Relaxed structures: Hf3SSe5

One point defect at a time was put into Hf3SSe5: S vacancy; Se vacancy (site 3 of 5); Hf vacancy (site 3 of 3). The perfect cell has 63 atoms. Its lattice was held, and the atoms relaxed.

A neutral S vacancy in Hf3SSe5 (P3m1), 63-atom cell, spin-polarized, relaxed in PBE+D3(BJ):
{"group": "P3", "cell": {"a": 9.799, "c": 18.094}, "sites": [["Hf", "1b", "1/3", "2/3", 0.3337], ["Hf", "1b", "1/3", "2/3", 0.6771], ["Hf", "1b", "1/3", "2/3", 0.9977], ["Hf", "3d", 0.0471, 0.8094, 0.3338], ["Hf", "3d", 0.0477, 0.8093, 0.9979], ["Hf", "3d", 0.0544, 0.7805, 0.6644], ["Hf", "3d", 0.4681, 0.1001, 0.6751], ["Hf", "3d", 0.476, 0.0952, 0.9974], ["Hf", "3d", 0.4764, 0.0953, 0.334], ["S", "3d", 0.1456, 0.4241, 0.7512], ["S", "3d", 0.4274, 0.2917, 0.7509], ["Se", "1a", 0, 0, 0.0857], ["Se", "1a", 0, 0, 0.422], ["Se", "1c", "2/3", "1/3", 0.246], ["Se", "1c", "2/3", "1/3", 0.585], ["Se", "1c", "2/3", "1/3", 0.9093], ["Se", "3d", 0.0951, 0.6189, 0.246], ["Se", "3d", 0.0955, 0.6191, 0.9097], ["Se", "3d", 0.097, 0.6053, 0.5791], ["Se", "3d", 0.1425, 0.4283, 0.0857], ["Se", "3d", 0.1429, 0.4281, 0.4219], ["Se", "3d", 0.2277, 0.0454, 0.5885], ["Se", "3d", 0.2375, 0.0476, 0.9092], ["Se", "3d", 0.2382, 0.0475, 0.2459], ["Se", "3d", 0.4284, 0.2852, 0.4223], ["Se", "3d", 0.4288, 0.2858, 0.0854]]}

A neutral Se vacancy (site 3 of 5) in Hf3SSe5 (P3m1), 63-atom cell, spin-polarized, relaxed in PBE+D3(BJ):
{"group": "P3", "cell": {"a": 9.799, "c": 18.094}, "sites": [["Hf", "1c", "2/3", "1/3", 0.3336], ["Hf", "1c", "2/3", "1/3", 0.6674], ["Hf", "1c", "2/3", "1/3", 0.9977], ["Hf", "3d", 0.0953, 0.6189, 0.9976], ["Hf", "3d", 0.0953, 0.6194, 0.3339], ["Hf", "3d", 0.1003, 0.6329, 0.6704], ["Hf", "3d", 0.2377, 0.0472, 0.9977], ["Hf", "3d", 0.2384, 0.0478, 0.3335], ["Hf", "3d", 0.2718, 0.054, 0.6808], ["S", "1b", "1/3", "2/3", 0.7484], ["S", "3d", 0.0448, 0.8196, 0.7445], ["S", "3d", 0.4922, 0.0973, 0.7536], ["Se", "1a", 0, 0, 0.2457], ["Se", "1a", 0, 0, 0.9096], ["Se", "1b", "1/3", "2/3", 0.0856], ["Se", "1b", "1/3", "2/3", 0.4222], ["Se", "3d", 0.0475, 0.8093, 0.0857], ["Se", "3d", 0.0476, 0.8101, 0.4221], ["Se", "3d", 0.1357, 0.4252, 0.5823], ["Se", "3d", 0.1429, 0.4288, 0.2459], ["Se", "3d", 0.1431, 0.4285, 0.9094], ["Se", "3d", 0.4205, 0.2754, 0.5819], ["Se", "3d", 0.4281, 0.2854, 0.9097], ["Se", "3d", 0.4284, 0.2858, 0.2457], ["Se", "3d", 0.4762, 0.0952, 0.0856], ["Se", "3d", 0.4765, 0.0955, 0.4217]]}

A neutral Hf vacancy (site 3 of 3) in Hf3SSe5 (P3m1), 63-atom cell, spin-polarized, relaxed in PBE+D3(BJ):
{"group": "P3", "cell": {"a": 9.799, "c": 18.094}, "sites": [["Hf", "1a", 0, 0, 0.6711], ["Hf", "1a", 0, 0, 0.999], ["Hf", "3d", 0.1427, 0.4286, 0.9994], ["Hf", "3d", 0.1429, 0.4284, 0.6712], ["Hf", "3d", 0.143, 0.4234, 0.3338], ["Hf", "3d", 0.4233, 0.2803, 0.3344], ["Hf", "3d", 0.4284, 0.2855, 0.999], ["Hf", "3d", 0.4286, 0.2858, 0.6707], ["S", "1c", "2/3", "1/3", 0.7475], ["S", "3d", 0.0949, 0.6189, 0.7478], ["S", "3d", 0.2383, 0.0481, 0.7479], ["Se", "1b", "1/3", "2/3", 0.2456], ["Se", "1b", "1/3", "2/3", 0.582], ["Se", "1b", "1/3", "2/3", 0.9113], ["Se", "1c", "2/3", "1/3", 0.0868], ["Se", "1c", "2/3", "1/3", 0.4226], ["Se", "3d", 0.0469, 0.8093, 0.2497], ["Se", "3d", 0.0478, 0.8099, 0.5815], ["Se", "3d", 0.0481, 0.8097, 0.9109], ["Se", "3d", 0.095, 0.62, 0.0875], ["Se", "3d", 0.095, 0.6177, 0.4226], ["Se", "3d", 0.2373, 0.0468, 0.4184], ["Se", "3d", 0.2379, 0.0478, 0.0874], ["Se", "3d", 0.4749, 0.0949, 0.5813], ["Se", "3d", 0.476, 0.0949, 0.9109], ["Se", "3d", 0.4774, 0.095, 0.2456]]}
